Orthorhombic MnCo2NiC2 from first principles

The starting structure is that of MgNi3B2 (P6422), with Mg replaced by Mn, the Ni on one of its sites replaced by Co, and B replaced by C.

Method
VASP relaxed the atoms and the lattice in PBE, with PBE PAW potentials (C, Mn_pv, Co, Ni_pv), a 520 eV cutoff, Gaussian smearing of 0.1 eV and 6×6×3 k-points along the computed cell's own vectors. The spins are collinear and spin–orbit coupling is left out, so no moment has an orbital part. An atom's moment is the part within a sphere round it, so the atoms' moments needn't add up to the cell's. In a test, such moments on V to Ni lay typically 0.2 to 0.4 μB from measured ordered moments. In a test, a search of spin orders like the one below ended with antiparallel spins for three in four known antiferromagnets, and with parallel ones for seven in eight ferromagnets.

Computing times, on virtual CPUs of a shared Intel Xeon server
Method | k-points | Work | Runs | Total CPU time
PBE (VASP) | 6×6×3 | 1 cell of 18 atoms, relaxed | 8 | 3.6 h
A total includes any relaxation, mostly from another method's geometry, and further runs for band edges, spin states, other properties or references, whose cells and meshes can differ.

The PBE formation energy is against the pure elements, each relaxed by the same method, and has no fitted corrections. In a test on known compounds, such values lay typically 0.05 eV per atom from measured enthalpies, and over 0.18 in one case of ten.

Results
Property | Method and value
Net spin moment of the 18-atom cell | PBE gives 5.01 μB
Formation energy | PBE gives 0.273 eV/atom
Volume | PBE gives 9.37 Å³ per atom

In PBE the state given has antiparallel spins that don't cancel, and no gap or one of under 0.1 eV. Its spins started with sizes of 4 μB on Mn and 2.5 μB on Co. The crystal was first relaxed from a start with parallel spins, and two other patterns of signs were then tried at that geometry. The lower lay 23 meV per atom of Co or Mn below the first state, so it was relaxed in its turn and is the one given. The first had parallel spins, with a net moment of 14.82 μB for this cell. An order that wasn't tried may lie lower. The relaxation kept the symmetry of the atoms and their starting spins. Any distortions of under 0.02 Å were then averaged out. The crystal started in the space group P6422 and ended in C222. That change may belong to this one state at 0 K, and need not be seen in a sample.

As the formation energy is positive, the crystal is unstable against its elements in this method.

Structure
The crystal is orthorhombic, C222 (No. 21), with a = 4.868 Å, b = 8.404 Å, c = 8.241 Å. These and the sites are of the conventional cell, and the computed one has 18 atoms.

Element | Site | Position | Spin moment in PBE (μB)
C | 8l | 0.0509, 0.3159, 0.6673 | −0.01
C | 4g | 0, 0.3677, 0 | 0.01
Mn | 4i | 0, 0, 0.3283 | 3.85
Mn | 2a | 0, 0, 0 | −3.80
Co | 4k | 1/4, 1/4, 0.4692 | 0.43
Co | 4k | 1/4, 3/4, 0.1343 | 0.03
Co | 4j | 0, 1/2, 0.1984 | −0.09
Ni | 2c | 0, 1/2, 1/2 | 0.35
Ni | 4k | 1/4, 1/4, 0.1666 | −0.04